Relaxed structures: K2H2FeOF5

One point defect at a time was put into K2H2FeOF5: F vacancy (site 3 of 3); O interstitial. The perfect cell has 44 atoms. Its lattice was held, and the atoms relaxed.

K2H2FeOF5 (C2/c), spin-polarized, relaxed in r2SCAN+rVV10:
{"group": "C2/c", "cell": {"a": 9.554, "b": 7.811, "c": 7.84, "beta": 98.46}, "sites": [["F", "4e", 0, 0.0478, 0.75], ["F", "8f", 0.0789, 0.2941, 0.9924], ["F", "8f", 0.1875, 0.305, 0.6905], ["Fe", "4e", 0, 0.294, 0.75], ["H", "8f", 0.0302, 0.372, 0.1567], ["K", "8f", 0.203, 0.0061, 0.5365], ["O", "4e", 0, 0.442, 0.25]]}

A neutral F vacancy (site 3 of 3) in K2H2FeOF5 (C2/c), 44-atom cell, spin-polarized, relaxed in r2SCAN:
43
Lattice="0 -7.893 0 -3.8619 3.9465 -7.7145 9.719 0 -0.1357" pbc="T T T"
F 0.103 -2.334 -7.752
F 5.072 1.608 -7.794
K 2.893 -0.02 -7.52
K -1.993 -4.04 -7.424
H 6.022 -1.014 -6.623
H 1.013 2.966 -6.606
F 2.504 -2.477 -6.406
F -2.273 1.517 -6.199
O 5.518 -0.484 -5.964
O 0.528 -4.468 -5.87
F 5.544 -4.344 -5.914
Fe 0.653 -2.351 -5.869
Fe 5.566 1.597 -5.896
F 0.71 -0.401 -5.827
F 3.715 1.517 -5.374
F -1.198 -2.373 -5.32
H 5.19 -1.034 -5.207
H 0.741 -4.92 -5.028
K 3.389 -3.967 -4.278
K -1.447 -0.04 -4.117
F 1.218 -2.398 -3.996
F 6.141 1.623 -4.016
F 4.555 -1.673 -3.933
K 7.091 -3.804 -3.758
K 2.371 -0.053 -3.669
F 1.201 -5.498 -3.501
H 5.401 1.008 -2.784
H 0.721 -2.975 -2.635
F 6.895 -1.482 -2.522
O 4.898 0.475 -2.118
F 5.033 -3.553 -2.006
Fe 5.029 -1.599 -2.028
F 0.187 0.408 -1.968
Fe 0.184 -5.529 -1.861
F 8.037 -5.412 -1.776
O 0.519 -3.491 -1.814
F 3.173 -1.541 -1.523
H 4.626 -6.889 -1.328
H 0.029 -2.946 -1.148
K 7.751 0.002 -0.427
K 2.969 -3.811 -0.196
F 0.914 -5.576 -0.072
F 5.579 -1.58 -0.144

A neutral F vacancy (site 3 of 3) in K2H2FeOF5 (C2/c), 44-atom cell, spin-polarized, relaxed in PBEsol:
43
Lattice="0 -7.9187 0 -3.9236 3.9593 -7.6676 9.7784 0 -0.0868" pbc="T T T"
K 2.871 -0.001 -7.423
K -2.008 -4.056 -7.325
H 6.016 -1.012 -6.568
H 1.003 2.984 -6.564
F 2.487 -2.492 -6.353
F -2.321 1.497 -6.166
F 5.556 -4.379 -5.852
O 5.48 -0.481 -5.911
O 0.503 -4.471 -5.809
Fe 0.636 -2.38 -5.805
F 0.693 -0.421 -5.76
Fe 5.573 1.578 -5.825
F 3.717 1.531 -5.31
F -1.216 -2.386 -5.247
H 5.164 -1.035 -5.122
H 0.725 -4.925 -4.947
K 3.395 -3.968 -4.249
K -1.479 -0.033 -4.101
F 1.216 -2.415 -3.912
F 4.568 -1.685 -3.913
F 6.151 1.618 -3.927
K 7.064 -3.802 -3.696
K 2.367 -0.06 -3.617
F 1.16 -5.517 -3.499
H 5.398 1.004 -2.778
H 0.76 -3.022 -2.626
F 6.907 -1.459 -2.481
O 4.862 0.472 -2.103
F 5.053 -3.537 -1.959
Fe 5.038 -1.574 -1.987
F 0.176 0.465 -1.927
Fe 0.185 -5.516 -1.823
F 8.107 -5.386 -1.766
O 0.562 -3.537 -1.773
F 3.183 -1.547 -1.472
H 4.604 -6.915 -1.283
H 0.044 -2.982 -1.094
K 7.801 -0.034 -0.384
K 3.016 -3.83 -0.178
F 0.93 -5.605 -0.051
F 9.013 -2.36 -0.086
F 5.614 -1.569 -0.09
F 3.996 -6.299 -0.036

A neutral F vacancy (site 3 of 3) in K2H2FeOF5 (C2/c), 44-atom cell, spin-polarized, relaxed in r2SCAN+rVV10:
43
Lattice="0 -7.8109 0 -3.7643 3.9055 -7.6871 9.5523 0 -0.1747" pbc="T T T"
F 5.031 1.603 -7.804
K 2.878 -0.041 -7.531
K -1.938 -4.008 -7.424
H 5.961 -1.011 -6.636
H 1.014 2.921 -6.604
F 2.513 -2.446 -6.379
F -2.172 1.521 -6.144
O 5.46 -0.483 -5.972
O 0.525 -4.422 -5.874
F 5.47 -4.273 -5.923
Fe 0.659 -2.316 -5.87
Fe 5.497 1.588 -5.904
F 0.729 -0.368 -5.824
F 3.644 1.508 -5.403
F -1.195 -2.322 -5.346
H 5.131 -1.036 -5.217
H 0.719 -4.882 -5.029
K 3.343 -3.943 -4.262
K -1.385 -0.036 -4.087
F 1.193 -2.358 -3.99
F 6.049 1.617 -4.024
F 4.512 -1.664 -3.949
K 7.02 -3.76 -3.791
K 2.359 -0.042 -3.681
F 1.157 -5.455 -3.521
H 5.348 1.01 -2.79
H 0.699 -2.929 -2.651
F 6.833 -1.489 -2.518
O 4.859 0.471 -2.115
F 4.958 -3.548 -2.027
Fe 4.964 -1.596 -2.044
F 0.215 0.372 -1.95
Fe 0.172 -5.483 -1.862
F 7.86 -5.397 -1.804
O 0.479 -3.451 -1.836
F 3.103 -1.532 -1.564
H 4.565 -6.806 -1.333
H 0.011 -2.901 -1.156
K 7.616 0.017 -0.438
K 2.914 -3.752 -0.202
F 5.478 -1.586 -0.154
F 3.899 -6.197 -0.072
F 0.893 -5.511 -0.073

A neutral O interstitial in K2H2FeOF5 (C2/c), 44-atom cell, spin-polarized, relaxed in r2SCAN:
45
Lattice="0 -7.893 0 -3.8619 3.9465 -7.7145 9.719 0 -0.1357" pbc="T T T"
F 4.838 1.6 -7.575
K 2.905 -0.106 -7.498
K -2.012 -3.959 -7.438
H 1.067 2.911 -6.665
H 5.978 -0.974 -6.585
F 2.53 -2.524 -6.475
F -2.37 1.561 -6.292
O 0.536 -4.448 -6.02
Fe 0.698 -2.383 -5.951
F 0.747 -0.461 -5.853
F 5.536 -4.359 -5.822
O 5.676 -0.465 -5.795
Fe 5.544 1.606 -5.771
F -1.114 -2.433 -5.315
H 0.273 -4.974 -5.227
F 3.744 1.441 -5.156
H 5.23 -1.022 -5.109
K 3.438 -4.004 -4.186
K -1.443 -0.041 -4.193
F 1.335 -2.463 -4.114
F 6.188 1.628 -3.956
F -0.294 -5.566 -3.859
F 4.532 -1.609 -3.83
K 7.239 -3.895 -3.685
K 2.355 -0.063 -3.526
H 0.514 -3.14 -3.149
H 5.588 0.998 -2.67
F 6.972 -1.526 -2.571
F 2.062 -5.444 -2.438
O 0.051 -3.481 -2.316
Fe 0.215 -5.57 -1.974
F 5.104 -3.532 -1.997
Fe 5.155 -1.605 -1.979
F 0.213 0.407 -1.96
O 5.288 0.458 -1.899
F 8.093 -5.468 -1.602
F 3.359 -1.406 -1.39
H 4.748 -6.907 -1.264
O 0.806 -2.722 -1.35
H 0.083 -2.546 -0.687
K 7.789 0.029 -0.451
K 2.971 -3.856 -0.296
F 3.964 -6.257 -0.064
F 0.712 -5.482 -0.107
F 5.732 -1.674 -0.118

A neutral O interstitial in K2H2FeOF5 (C2/c), 44-atom cell, spin-polarized, relaxed in PBEsol:
45
Lattice="0 -7.9187 0 -3.9236 3.9593 -7.6676 9.7784 0 -0.0868" pbc="T T T"
F 4.82 1.632 -7.484
K -2.056 -3.972 -7.358
K 2.89 -0.083 -7.392
H 1.039 2.925 -6.63
H 5.999 -0.965 -6.528
F 2.499 -2.53 -6.449
F -2.417 1.566 -6.261
O 0.495 -4.448 -5.97
Fe 0.668 -2.407 -5.916
F 0.716 -0.48 -5.816
F 5.562 -4.387 -5.715
O 5.686 -0.446 -5.721
Fe 5.56 1.601 -5.676
F -1.135 -2.438 -5.254
H 0.23 -4.973 -5.15
H 5.231 -1.007 -5.013
F 3.763 1.446 -5.047
K -1.472 -0.032 -4.189
K 3.45 -4.006 -4.149
F 1.344 -2.475 -4.071
F -0.309 -5.582 -3.853
F 6.225 1.627 -3.852
F 4.539 -1.604 -3.81
K 7.283 -3.917 -3.588
K 2.35 -0.071 -3.474
H 0.553 -3.138 -3.148
H 5.624 0.987 -2.643
F 6.988 -1.532 -2.536
F 2.059 -5.457 -2.415
O 0.056 -3.506 -2.313
Fe 0.215 -5.578 -1.95
F 5.12 -3.525 -1.963
F 0.197 0.419 -1.962
Fe 5.168 -1.596 -1.944
O 5.311 0.441 -1.853
F 8.158 -5.462 -1.513
F 3.364 -1.413 -1.365
O 0.788 -2.782 -1.311
H 4.755 -6.941 -1.206
H 0.035 -2.582 -0.654
K 7.813 0.026 -0.444
K 2.977 -3.878 -0.302
F 3.977 -6.284 -0.083
F 0.717 -5.526 -0.066
F 5.744 -1.681 -0.066

A neutral O interstitial in K2H2FeOF5 (C2/c), 44-atom cell, spin-polarized, relaxed in r2SCAN+rVV10:
45
Lattice="0 -7.8109 0 -3.7643 3.9055 -7.6871 9.5523 0 -0.1747" pbc="T T T"
F 4.778 1.569 -7.598
K 2.879 -0.134 -7.511
K -1.956 -3.923 -7.431
H 1.09 2.865 -6.656
H 5.911 -0.983 -6.591
F 2.551 -2.502 -6.438
F -2.278 1.547 -6.261
O 0.555 -4.413 -6.011
F 5.456 -4.297 -5.857
Fe 0.714 -2.358 -5.939
O 5.611 -0.476 -5.797
F 0.764 -0.436 -5.837
Fe 5.466 1.584 -5.794
F -1.104 -2.403 -5.325
H 0.283 -4.94 -5.22
F 3.661 1.42 -5.199
H 5.158 -1.032 -5.114
K 3.394 -3.984 -4.185
K -1.394 -0.05 -4.168
F 1.327 -2.426 -4.099
F 6.087 1.624 -3.975
F -0.269 -5.51 -3.862
F 4.475 -1.609 -3.844
K 7.113 -3.835 -3.732
K 2.33 -0.047 -3.531
H 0.502 -3.099 -3.155
H 5.513 1.008 -2.689
F 6.901 -1.51 -2.571
F 2.064 -5.386 -2.412
O 0.038 -3.434 -2.318
Fe 0.213 -5.508 -1.972
F 5.028 -3.518 -2.01
Fe 5.084 -1.591 -1.992
F 0.216 0.388 -1.958
O 5.203 0.465 -1.922
F 7.92 -5.421 -1.664
O 0.801 -2.668 -1.364
F 3.291 -1.386 -1.407
H 4.665 -6.817 -1.285
H 0.082 -2.502 -0.692
K 7.673 0.041 -0.466
K 2.934 -3.798 -0.29
F 3.906 -6.182 -0.083
F 0.687 -5.421 -0.102
F 5.644 -1.664 -0.13
